NbReS2Te2 (Pm)

This crystal was derived from MoReS2Te2 (Pm; itself made from MoS2 by substitution) by replacing Mo by Nb.

PBE+D3(BJ): plane-wave DFT (VASP), gave the structure

Computing times, on virtual CPUs of a shared server
Method | k-points | One run
PBE+D3(BJ) (VASP) | 6×11×3 | 2.5 min on 6 CPUs
r2SCAN+rVV10 (VASP) | 6×11×3 | 5.4 min on 6 CPUs
One run is the wall time to compute the 12-atom cell from scratch, at fixed geometry with those k-points, plus any analysis of its bands, orbitals and charges, which differs between methods.

The density of states is a broadened average over interpolated bands, and can be 20% or more from the value at the Fermi level itself. The formation energy's elemental references include the S8 molecule.

Formation energy (eV/atom): PBE+D3(BJ) gives −0.497
Volume per atom (Å³): PBE+D3(BJ) gives 21.04
Density of states within 0.4 eV of E_F (states/eV per atom): PBE+D3(BJ) gives 0.45

It has no band gap in PBE+D3(BJ), and the states at the Fermi level are mainly Nb d and Re d.

data_NbReS2Te2
_symmetry_space_group_name_H-M 'Pm'
_symmetry_Int_Tables_number 6
_cell_length_a 5.964
_cell_length_b 3.211
_cell_length_c 13.23
_cell_angle_alpha 90
_cell_angle_beta 94.76
_cell_angle_gamma 90
loop_
_atom_site_label
_atom_site_fract_x
_atom_site_fract_y
_atom_site_fract_z
S1 0.1596 0 0.6281
S2 0.3317 0.5 0.3711
S3 0.2063 0 0.8684
S4 0.8105 0 0.1574
Nb1 0.34 0.5 0.7491
Nb2 0.8734 0 0.7504
Te1 0.2849 0.5 0.0902
Te2 0.6505 0.5 0.6004
Te3 0.853 0 0.3811
Te4 0.7055 0.5 0.9041
Re1 0.1899 0 0.2502
Re2 0.5948 0.5 0.2494